Relaxed structures: ZrO2

One point defect at a time was put into ZrO2: O vacancy; Zr vacancy. The perfect cell has 24 atoms. Its lattice was held, and the atoms relaxed.

A neutral O vacancy in ZrO2 (P42/nmc), 24-atom cell, relaxed in PBEsol (VASP):
23
Lattice="0 7.1737 0 -7.1737 0 0 3.5869 3.5869 5.176" pbc="T T T"
Zr -3.587 0.023 0.018
Zr -3.587 3.564 0.018
O -3.587 5.38 0.982
O -3.587 1.793 1.054
O 0 1.793 1.072
O 0 5.38 1.06
O -5.395 3.597 1.543
O -1.779 3.597 1.543
O -5.395 7.163 1.543
O -1.779 7.163 1.543
Zr -1.776 5.38 2.563
Zr 1.776 5.38 2.563
Zr -1.746 8.967 2.615
Zr 1.746 8.967 2.615
O -3.587 5.38 3.631
O 0 5.38 3.642
O -3.587 8.967 3.641
O -1.768 3.505 4.126
O 1.768 3.505 4.126
O -1.768 7.256 4.126
O 1.768 7.256 4.126
Zr -3.587 7.195 5.164
Zr -3.587 10.739 5.164

A neutral Zr vacancy in ZrO2 (P42/nmc), 24-atom cell, spin-polarized, relaxed in PBEsol (VASP):
{"group": "I-4m2", "cell": {"a": 7.174, "c": 10.352}, "sites": [["O", "8i", 0, 0.2161, 0.3925], ["O", "8i", 0, 0.2186, 0.8842], ["O", "8i", 0, 0.2601, 0.1255], ["O", "8i", 0, 0.2745, 0.6334], ["Zr", "2d", 0, 0.5, 0.75], ["Zr", "4e", 0, 0, 0.2586], ["Zr", "8g", 0.2485, 0.2485, 0.5]]}
